Relaxed structures: LiVO2

In LiVO2, one Li atom in 8 was replaced by Mg, Pd or Pb. All runs used one cell of 32 atoms, in which the atoms and the lattice relaxed.

Mg substituting for Li in LiVO2 (P4/mmm), 1 in 8, spin-polarized, relaxed in PBEsol (Quantum ESPRESSO):
{"group": "I4/mmm", "cell": {"a": 5.785, "c": 15.741}, "sites": [["Li", "2a", 0, 0, 0], ["Li", "4c", 0, 0.5, 0], ["Li", "4d", 0, 0.5, 0.25], ["Li", "4e", 0, 0, 0.2508], ["Mg", "2b", 0, 0, 0.5], ["O", "4e", 0, 0, 0.1253], ["O", "4e", 0, 0, 0.3734], ["O", "8f", 0.25, 0.25, 0.25], ["O", "8g", 0, 0.5, 0.1258], ["O", "8h", 0.2486, 0.2486, 0.5], ["V", "16m", 0.2464, 0.2464, 0.1274]]}

Pd substituting for Li in LiVO2 (P4/mmm), 1 in 8, spin-polarized, relaxed in PBEsol (Quantum ESPRESSO):
{"group": "I4/mmm", "cell": {"a": 5.756, "c": 16.146}, "sites": [["Li", "2a", 0, 0, 0], ["Li", "4c", 0, 0.5, 0], ["Li", "4d", 0, 0.5, 0.25], ["Li", "4e", 0, 0, 0.2427], ["O", "4e", 0, 0, 0.1238], ["O", "4e", 0, 0, 0.3528], ["O", "8f", 0.25, 0.25, 0.25], ["O", "8g", 0, 0.5, 0.1264], ["O", "8h", 0.2489, 0.2489, 0], ["Pd", "2b", 0, 0, 0.5], ["V", "16m", 0.2481, 0.2481, 0.3701]]}
